Tetragonal SrCa6Cd from first principles

This crystal was derived from SrCa6Pb (P4/mmm; itself made from Ca3Pb by substitution) by replacing Pb by Cd.

How was it computed?
Quantum ESPRESSO relaxed the cell in PBEsol, with GBRV 1.5 ultrasoft PBEsol pseudopotentials, cutoffs of 60 Ry for the orbitals and 480 Ry for the density, and Gaussian smearing of 0.1 eV.

Computing times, on virtual CPUs of a shared server
Method | k-points | One run
PBEsol (Quantum ESPRESSO) | 7×7×3 | 1.8 min on 8 CPUs
One run is the wall time to compute the 8-atom cell from scratch, at fixed geometry with those k-points, plus any analysis of its bands, orbitals and charges, which differs between methods.

The density of states is a broadened average over interpolated bands, and can be 20% or more from the value at the Fermi level itself. A review of the runs doubts the density of states, as the k-mesh, or the interpolation on it, may be too coarse.

Where are the atoms?
data_SrCa6Cd
_symmetry_space_group_name_H-M 'P4/mmm'
_symmetry_Int_Tables_number 123
_cell_length_a 5.63
_cell_length_b 5.63
_cell_length_c 9.404
_cell_angle_alpha 90
_cell_angle_beta 90
_cell_angle_gamma 90
loop_
_atom_site_label
_atom_site_fract_x
_atom_site_fract_y
_atom_site_fract_z
Ca1 0.5 0.5 0
Ca2 0 0.5 0.2881
Ca3 0.5 0.5 0.5
Sr1 0 0 0
Cd1 0 0 0.5

What does the calculation predict?
Method | Formation energy (eV/atom) | Volume per atom (Å³) | Density of states at E_F (states/eV per atom)
PBEsol | −0.041 | 37.25 | 1.00

It has no band gap in PBEsol. Local-orbital LDA in the program SIESTA disagrees on the volume per atom, giving 34.29 Å³. The machine-learned potential SevenNet-0 has no result, as it relaxes the crystal to another structure.